Crystal record: Y2CuSe (Cmcm)

The starting structure is a calculated one from the Alexandria database (agm005754870).

How was it computed?
The geometry is from r2SCAN (our DFT code, 500 eV cutoff) under symmetry constraints. Single-point runs followed with the hybrid HSE06 (our DFT code). Values from PBEsol (our DFT code) and the machine-learned potential PET-OMAD-S follow a separate relaxation.

Computing times, on virtual CPUs of a shared AMD EPYC server
Method | k-points | One run
r2SCAN (our DFT code) | 9×9×9 | 89 s on 2 CPUs
r2SCAN (VASP) | 9×9×9 | not given
PBEsol (our DFT code) | 9×9×9 | 97 s on 1 CPU
r2SCAN+D3(BJ) (our DFT code) | 9×9×9 | 1.7 min on 1 CPU
HSE06 (our DFT code) | 9×9×9 | 2.3 min on 16 CPUs
PET-OMAD-S | n/a | under 1 s on 1 CPU
One run is the wall time to compute the 8-atom cell from scratch, at fixed geometry with those k-points, plus any analysis of its bands, orbitals and charges, which differs between methods.

HSE06 tends to make a metal's bands too wide and its moments too large, so a GGA is often nearer to measurement. The density of states is a broadened average over interpolated bands, and can be 20% or more from the value at the Fermi level itself.

Where are the atoms?
data_Y2CuSe
_symmetry_space_group_name_H-M 'Cmcm'
_symmetry_Int_Tables_number 63
_cell_length_a 3.966
_cell_length_b 22.722
_cell_length_c 4.087
_cell_angle_alpha 90
_cell_angle_beta 90
_cell_angle_gamma 90
loop_
_atom_site_label
_atom_site_fract_x
_atom_site_fract_y
_atom_site_fract_z
Cu1 0 0.5373 0.25
Se1 0 0.1932 0.75
Y1 0 0.0656 0.75
Y2 0 0.6791 0.25

What does the calculation predict?
Formation energy (eV/atom): r2SCAN gives −1.162, PBEsol gives −1.056, PET-OMAD-S gives −1.051
Volume per atom (Å³): r2SCAN gives 23.02, PBEsol gives 22.20, PET-OMAD-S gives 22.28
Bulk modulus (GPa): PBEsol gives 79, PET-OMAD-S gives 72
Density of states at E_F (states/eV per atom): r2SCAN gives 0.57, HSE06 gives 0.46, PBEsol gives 0.62
Shear modulus (GPa): PBEsol gives 34, PET-OMAD-S gives 31
Debye temperature from elasticity (K): PBEsol gives 280, PET-OMAD-S gives 271
Highest phonon at Γ (cm⁻¹): PBEsol gives 227, PET-OMAD-S gives 228

It has no band gap in r2SCAN. It has none in HSE06 either.

What is known of its stability?
At 0 K, PBEsol finds no imaginary vibration at the zone centre.